Relaxed structures from a DFT study of As on Sc's site in Sc2O3 (Ia-3)

They can include metastable forms and reference structures, such as a clean host or a free molecule. Learned potentials proposed many of the starting structures, and made any amorphous part.

A periodic cell (1 As, 48 O and 31 Sc atoms), relaxed in HSE06:
80
Lattice="0 0 -9.8336 0 9.8336 0 9.8336 0 0" pbc="T T T"
Sc 7.356 2.138 -9.805
Sc 2.477 2.831 -9.818
Sc 7.376 7.023 -9.816
Sc 2.477 7.72 -9.774
O 3.498 1.285 -8.919
O 6.28 3.626 -8.909
O 1.38 6.165 -8.94
O 8.332 8.474 -8.789
O 0.953 3.512 -8.556
O 4.036 8.44 -8.562
O 6.151 0.928 -8.459
O 3.618 3.973 -8.46
O 8.537 5.8 -8.475
O 5.852 6.285 -8.545
O 8.699 1.585 -8.441
O 1.416 8.71 -8.313
Sc 4.905 2.449 -7.737
Sc 9.815 7.392 -7.741
Sc 7.732 0.022 -7.41
Sc 2.096 4.921 -7.39
Sc 7.023 4.905 -7.389
Sc 2.816 9.809 -7.374
Sc 9.813 2.467 -7.021
Sc 4.943 7.379 -7.027
O 1.299 0.946 -6.321
O 8.539 3.995 -6.29
O 3.63 5.858 -6.322
O 6.221 8.904 -6.301
O 3.985 1.392 -6.215
O 5.856 3.524 -6.223
O 0.941 6.298 -6.219
O 8.912 8.455 -6.188
O 1.397 3.641 -5.86
O 6.317 6.21 -5.865
O 3.554 8.539 -5.85
O 8.469 1.296 -5.805
Sc 0.005 0.007 -4.941
Sc 4.939 0.007 -4.939
Sc 2.469 2.121 -4.949
Sc 7.38 2.815 -4.932
Sc 0.007 4.931 -4.939
Sc 4.922 4.919 -4.935
Sc 2.465 7.018 -4.94
Sc 7.386 7.742 -4.939
O 6.317 1.292 -3.979
O 3.542 3.627 -3.986
O 8.453 6.223 -3.979
O 1.404 8.536 -3.962
O 0.967 1.401 -3.643
O 8.899 3.546 -3.643
O 3.98 6.303 -3.639
O 5.863 8.452 -3.629
O 3.646 0.949 -3.545
O 6.216 3.981 -3.544
O 1.295 5.865 -3.53
O 8.546 8.894 -3.529
Sc 4.94 2.464 -2.822
Sc 9.807 7.365 -2.835
Sc 2.156 0.001 -2.541
Sc 2.822 4.917 -2.473
Sc 7.721 4.929 -2.468
Sc 7.012 9.803 -2.478
Sc 0.017 2.522 -2.171
Sc 4.911 7.369 -2.111
O 8.657 0.876 -1.377
O 1.3 3.955 -1.414
O 6.203 5.853 -1.402
O 3.589 8.877 -1.395
O 5.899 1.377 -1.319
O 3.983 3.521 -1.3
O 8.908 6.311 -1.304
O 0.853 8.581 -1.273
O 1.379 1.28 -0.991
O 8.441 3.605 -0.99
O 6.295 8.536 -0.966
O 3.526 6.205 -0.948
As 0.103 0.11 -0.225
Sc 4.921 0 -0.016
Sc 4.918 4.923 -0.011
Sc 9.825 4.901 -0.002

A periodic cell (48 O and 32 Sc atoms), relaxed in DD-RSH-CAM:
80
Lattice="0 0 -9.8336 0 9.8336 0 9.8336 0 0" pbc="T T T"
O 3.533 1.294 -8.889
O 6.301 3.623 -8.89
O 1.384 6.211 -8.89
O 8.45 8.539 -8.89
O 8.89 1.384 -8.539
O 0.944 3.533 -8.539
O 5.861 6.301 -8.539
O 3.973 8.45 -8.539
O 6.211 0.944 -8.45
O 3.623 3.973 -8.45
O 8.539 5.86 -8.449
O 1.294 8.89 -8.449
Sc 4.917 2.458 -7.726
Sc 0 7.375 -7.726
Sc 2.809 0 -7.375
Sc 7.726 0 -7.375
Sc 2.108 4.917 -7.375
Sc 7.025 4.917 -7.375
Sc 0 2.458 -7.025
Sc 4.917 7.375 -7.025
O 1.294 0.944 -6.301
O 8.539 3.973 -6.301
O 3.622 5.861 -6.301
O 6.211 8.89 -6.301
O 3.973 1.384 -6.211
O 5.86 3.532 -6.211
O 0.944 6.301 -6.211
O 8.89 8.45 -6.211
O 8.449 1.294 -5.861
O 1.384 3.623 -5.861
O 6.301 6.211 -5.86
O 3.533 8.539 -5.861
Sc 0 0 -4.917
Sc 4.917 0 -4.917
Sc 2.458 2.108 -4.917
Sc 7.375 2.809 -4.917
Sc 0 4.917 -4.917
Sc 4.917 4.917 -4.917
Sc 2.458 7.024 -4.917
Sc 7.375 7.726 -4.917
O 6.301 1.294 -3.973
O 3.533 3.623 -3.973
O 8.45 6.211 -3.973
O 1.384 8.539 -3.973
O 0.944 1.384 -3.622
O 8.89 3.533 -3.622
O 3.973 6.301 -3.623
O 5.861 8.449 -3.623
O 3.623 0.944 -3.533
O 6.211 3.973 -3.533
O 1.295 5.861 -3.533
O 8.539 8.89 -3.533
Sc 4.917 2.458 -2.809
Sc 0 7.375 -2.809
Sc 2.108 0 -2.458
Sc 7.025 0 -2.459
Sc 2.809 4.917 -2.458
Sc 7.726 4.917 -2.458
Sc 0 2.459 -2.108
Sc 4.917 7.375 -2.108
O 8.539 0.944 -1.384
O 1.294 3.973 -1.384
O 6.211 5.861 -1.384
O 3.622 8.89 -1.384
O 5.861 1.384 -1.294
O 3.973 3.533 -1.294
O 8.89 6.301 -1.294
O 0.943 8.449 -1.294
O 1.384 1.294 -0.944
O 8.45 3.622 -0.944
O 3.533 6.211 -0.944
O 6.301 8.539 -0.944
Sc 0 0 0
Sc 4.917 0 0
Sc 7.375 2.108 0
Sc 2.458 2.809 0
Sc 0 4.917 0
Sc 4.917 4.917 0
Sc 7.375 7.025 0
Sc 2.459 7.726 0

A periodic cell (1 As, 48 O and 31 Sc atoms, charge +2), relaxed in DD-RSH-CAM:
80
Lattice="0 0 -9.8336 0 9.8336 0 9.8336 0 0" pbc="T T T"
Sc 7.359 2.086 -9.827
Sc 2.468 2.818 -9.78
O 8.621 8.641 -9.106
O 3.57 1.309 -8.898
O 6.319 3.617 -8.897
O 1.38 6.267 -8.892
O 9.103 1.209 -8.644
O 5.862 6.319 -8.559
O 1.192 9.105 -8.623
O 6.267 0.943 -8.456
O 0.937 3.571 -8.528
O 8.537 5.931 -8.462
O 3.899 8.459 -8.541
O 3.621 3.976 -8.445
Sc 0.007 7.359 -7.752
Sc 4.94 2.475 -7.718
Sc 2.819 0.058 -7.366
Sc 2.117 4.939 -7.36
Sc 7.028 4.934 -7.375
Sc 7.746 9.824 -7.362
Sc 0.056 2.47 -7.019
Sc 4.898 7.373 -7.032
O 1.307 0.939 -6.265
O 8.555 3.97 -6.321
O 3.617 5.872 -6.293
O 8.889 8.453 -6.271
O 6.215 8.894 -6.323
O 3.975 1.392 -6.214
O 5.87 3.544 -6.217
O 0.938 6.322 -6.22
O 8.46 1.294 -5.936
O 1.39 3.62 -5.86
O 6.288 6.215 -5.874
O 3.512 8.556 -5.866
Sc 4.915 0 -4.92
Sc 2.476 2.117 -4.894
Sc 7.371 2.802 -4.938
Sc -0.001 4.917 -4.919
Sc 4.915 4.916 -4.92
Sc 2.46 7.028 -4.901
Sc 7.357 7.717 -4.944
Sc 9.832 9.832 -4.918
O 6.318 1.276 -3.972
O 3.543 3.619 -3.963
O 8.44 6.212 -3.979
O 1.373 8.538 -3.904
O 0.943 1.38 -3.568
O 8.893 3.511 -3.621
O 3.962 6.289 -3.62
O 5.857 8.443 -3.623
O 8.523 8.894 -3.572
O 3.615 0.938 -3.514
O 6.214 3.962 -3.547
O 1.276 5.863 -3.517
Sc 4.934 2.459 -2.807
Sc 9.775 7.363 -2.821
Sc 2.083 0.008 -2.475
Sc 2.802 4.899 -2.462
Sc 7.716 4.891 -2.479
Sc 7.015 9.777 -2.471
Sc 9.823 2.474 -2.089
Sc 4.891 7.358 -2.119
O 1.293 3.901 -1.377
O 6.212 5.857 -1.395
O 3.564 8.89 -1.382
O 5.931 1.374 -1.296
O 3.97 3.514 -1.28
O 8.893 6.263 -1.312
O 8.641 0.729 -1.21
O 0.727 8.622 -1.196
O 8.452 3.565 -0.946
O 3.511 6.217 -0.941
O 6.262 8.525 -0.941
O 1.208 1.193 -0.732
Sc 7.363 7.014 -0.06
Sc 4.915 -0.001 -0.002
Sc 4.916 4.917 -0.004
Sc 9.832 4.918 -0.003
Sc 2.471 7.749 -0.011
As 0 9.831 -0.002

A periodic cell (1 As, 48 O and 31 Sc atoms, charge +1, net moment 1 μB), relaxed in DD-RSH-CAM:
80
Lattice="0 0 -9.8336 0 9.8336 0 9.8336 0 0" pbc="T T T"
Sc 7.367 2.097 -9.831
Sc 2.465 2.817 -9.806
O 8.523 8.589 -8.986
O 3.551 1.302 -8.894
O 6.309 3.619 -8.896
O 1.38 6.238 -8.892
O 8.982 1.309 -8.591
O 5.86 6.309 -8.55
O 6.237 0.943 -8.455
O 0.941 3.552 -8.534
O 8.537 5.894 -8.458
O 3.94 8.455 -8.541
O 1.243 8.982 -8.527
O 3.621 3.976 -8.448
Sc 4.929 2.467 -7.724
Sc 0.003 7.368 -7.739
Sc 2.816 0.03 -7.37
Sc 2.111 4.93 -7.368
Sc 7.025 4.925 -7.377
Sc 7.736 9.83 -7.371
Sc 0.029 2.466 -7.019
Sc 4.906 7.374 -7.028
O 1.301 0.942 -6.284
O 8.547 3.972 -6.311
O 3.619 5.865 -6.297
O 6.212 8.893 -6.313
O 3.975 1.387 -6.214
O 5.864 3.539 -6.215
O 0.939 6.31 -6.216
O 8.888 8.452 -6.242
O 8.455 1.294 -5.896
O 1.387 3.622 -5.86
O 6.294 6.213 -5.868
O 3.524 8.548 -5.864
Sc -0.001 -0.001 -4.919
Sc 4.916 0 -4.919
Sc 2.466 2.111 -4.906
Sc 7.373 2.807 -4.928
Sc -0.001 4.916 -4.919
Sc 4.916 4.917 -4.919
Sc 2.458 7.026 -4.911
Sc 7.364 7.722 -4.932
O 6.308 1.286 -3.974
O 3.538 3.62 -3.97
O 8.445 6.21 -3.979
O 1.377 8.538 -3.942
O 0.942 1.381 -3.597
O 8.892 3.523 -3.622
O 3.966 6.294 -3.622
O 5.856 8.446 -3.625
O 8.53 8.892 -3.555
O 3.619 0.94 -3.526
O 6.212 3.967 -3.542
O 1.284 5.861 -3.527
Sc 4.924 2.459 -2.809
Sc 9.801 7.368 -2.82
Sc 2.096 0.004 -2.469
Sc 2.806 4.907 -2.462
Sc 7.72 4.904 -2.47
Sc 7.014 9.802 -2.468
Sc 9.829 2.466 -2.099
Sc 4.903 7.366 -2.114
O 1.293 3.94 -1.38
O 6.209 5.857 -1.39
O 3.593 8.889 -1.384
O 8.588 0.85 -1.311
O 5.893 1.378 -1.297
O 3.971 3.525 -1.288
O 8.891 6.281 -1.305
O 0.849 8.524 -1.247
O 1.308 1.244 -0.853
O 8.451 3.594 -0.947
O 3.522 6.213 -0.943
O 6.281 8.531 -0.943
Sc 4.915 0 -0.003
As 9.832 -0.001 -0.003
Sc 4.916 4.917 -0.002
Sc 9.832 4.916 -0.002
Sc 7.367 7.015 -0.034
Sc 2.465 7.737 -0.006

A periodic cell (1 As, 48 O and 31 Sc atoms), relaxed in DD-RSH-CAM:
80
Lattice="0 0 -9.8336 0 9.8336 0 9.8336 0 0" pbc="T T T"
Sc 7.353 2.145 -9.798
Sc 2.479 2.833 -9.816
Sc 7.374 7.023 -9.809
Sc 2.484 7.713 -9.762
O 3.499 1.287 -8.918
O 6.27 3.622 -8.908
O 1.375 6.162 -8.94
O 8.311 8.454 -8.764
O 0.956 3.515 -8.555
O 4.04 8.444 -8.559
O 6.145 0.93 -8.466
O 3.614 3.969 -8.466
O 8.533 5.793 -8.482
O 5.852 6.275 -8.541
O 8.673 1.604 -8.424
O 1.434 8.687 -8.299
Sc 4.902 2.446 -7.735
Sc 9.813 7.396 -7.74
Sc 7.729 0.021 -7.413
Sc 2.096 4.92 -7.39
Sc 7.023 4.902 -7.389
Sc 2.814 9.804 -7.371
Sc 9.807 2.468 -7.021
Sc 4.948 7.38 -7.027
O 1.303 0.95 -6.316
O 8.535 3.995 -6.281
O 3.627 5.861 -6.318
O 6.225 8.905 -6.293
O 3.982 1.385 -6.218
O 5.859 3.528 -6.226
O 0.941 6.289 -6.223
O 8.914 8.463 -6.185
O 1.39 3.638 -5.863
O 6.314 6.214 -5.866
O 3.563 8.535 -5.85
O 8.476 1.3 -5.8
Sc 2.469 2.123 -4.953
Sc 0.005 0.01 -4.942
Sc 4.941 0.008 -4.941
Sc 7.381 2.814 -4.931
Sc 0.006 4.933 -4.94
Sc 4.922 4.918 -4.936
Sc 2.465 7.017 -4.943
Sc 7.388 7.744 -4.941
O 6.311 1.294 -3.976
O 3.548 3.625 -3.984
O 8.459 6.229 -3.976
O 1.401 8.533 -3.959
O 3.645 0.95 -3.551
O 0.974 1.399 -3.643
O 8.899 3.555 -3.642
O 3.977 6.296 -3.636
O 5.865 8.46 -3.625
O 6.22 3.979 -3.549
O 1.296 5.868 -3.536
O 8.543 8.892 -3.533
Sc 4.942 2.465 -2.823
Sc 9.804 7.367 -2.835
Sc 2.16 0 -2.549
Sc 2.821 4.918 -2.474
Sc 7.72 4.93 -2.468
Sc 7.013 9.799 -2.479
Sc 0.019 2.529 -2.181
Sc 4.91 7.368 -2.112
O 8.673 0.878 -1.375
O 1.303 3.95 -1.411
O 6.205 5.853 -1.396
O 3.581 8.873 -1.389
O 5.907 1.371 -1.322
O 3.981 3.526 -1.303
O 8.906 6.306 -1.308
O 0.848 8.604 -1.28
O 1.375 1.283 -1.001
O 8.447 3.602 -0.995
O 6.288 8.532 -0.971
O 3.534 6.206 -0.949
As 0.118 0.125 -0.275
Sc 4.917 4.922 -0.01
Sc 9.824 4.901 -0.001
Sc 4.922 9.831 -0.013
